Relaxed structures: Mg2SiGeN4

Biaxial strain was applied to Mg2SiGeN4 in the (010) plane. Positive strain is tensile. Indices refer to the conventional cell of the ordered crystal (Pc). The atoms and the rest of the lattice relaxed, so that the only stress is the imposed one.

Mg2SiGeN4 (Pc), -0.75% biaxial strain in the (010) plane, relaxed in PBEsol (Quantum ESPRESSO):
{"group": "Pc", "cell": {"a": 5.05, "b": 5.419, "c": 8.217, "beta": 127.76}, "sites": [["Ge", "2a", 0.6263, 0.1772, 0.6264], ["Mg", "2a", 0.1129, 0.1683, 0.1221], ["Mg", "2a", 0.3666, 0.3393, 0.8768], ["N", "2a", 0.2389, 0.3051, 0.3936], ["N", "2a", 0.5582, 0.1552, 0.1536], ["N", "2a", 0.76, 0.3669, 0.8555], ["N", "2a", 0.9639, 0.1946, 0.5976], ["Si", "2a", 0.8753, 0.3214, 0.3744]]}

Mg2SiGeN4 (Pc), +0.75% biaxial strain in the (010) plane, relaxed in PBEsol (Quantum ESPRESSO):
{"group": "Pc", "cell": {"a": 5.126, "b": 5.359, "c": 8.341, "beta": 127.76}, "sites": [["Ge", "2a", 0.6264, 0.178, 0.6258], ["Mg", "2a", 0.1156, 0.1704, 0.1229], ["Mg", "2a", 0.3677, 0.337, 0.8762], ["N", "2a", 0.2374, 0.3028, 0.3947], ["N", "2a", 0.5594, 0.1577, 0.1546], ["N", "2a", 0.7592, 0.364, 0.8548], ["N", "2a", 0.9602, 0.1969, 0.5962], ["Si", "2a", 0.8761, 0.3212, 0.3748]]}

Mg2SiGeN4 (Pc), +1.5% biaxial strain in the (010) plane, relaxed in PBEsol (Quantum ESPRESSO):
{"group": "Pc", "cell": {"a": 5.164, "b": 5.331, "c": 8.404, "beta": 127.76}, "sites": [["Ge", "2a", 0.6265, 0.1784, 0.6255], ["Mg", "2a", 0.1166, 0.1713, 0.1232], ["Mg", "2a", 0.3682, 0.3359, 0.8759], ["N", "2a", 0.2367, 0.3016, 0.3952], ["N", "2a", 0.5601, 0.1589, 0.1551], ["N", "2a", 0.7589, 0.3626, 0.8544], ["N", "2a", 0.9585, 0.1982, 0.5955], ["Si", "2a", 0.8764, 0.3211, 0.375]]}

Mg2SiGeN4 (Pc), +1.5% biaxial strain in the (010) plane, other dimensions held, relaxed in PBEsol (Quantum ESPRESSO):
{"group": "Pc", "cell": {"a": 5.164, "b": 5.389, "c": 8.404, "beta": 127.76}, "sites": [["Ge", "2a", 0.6264, 0.1785, 0.6257], ["Mg", "2a", 0.1157, 0.17, 0.123], ["Mg", "2a", 0.3678, 0.3375, 0.8761], ["N", "2a", 0.2371, 0.3022, 0.3953], ["N", "2a", 0.5608, 0.157, 0.1553], ["N", "2a", 0.7594, 0.3647, 0.8542], ["N", "2a", 0.9586, 0.1976, 0.5955], ["Si", "2a", 0.8762, 0.3208, 0.3749]]}
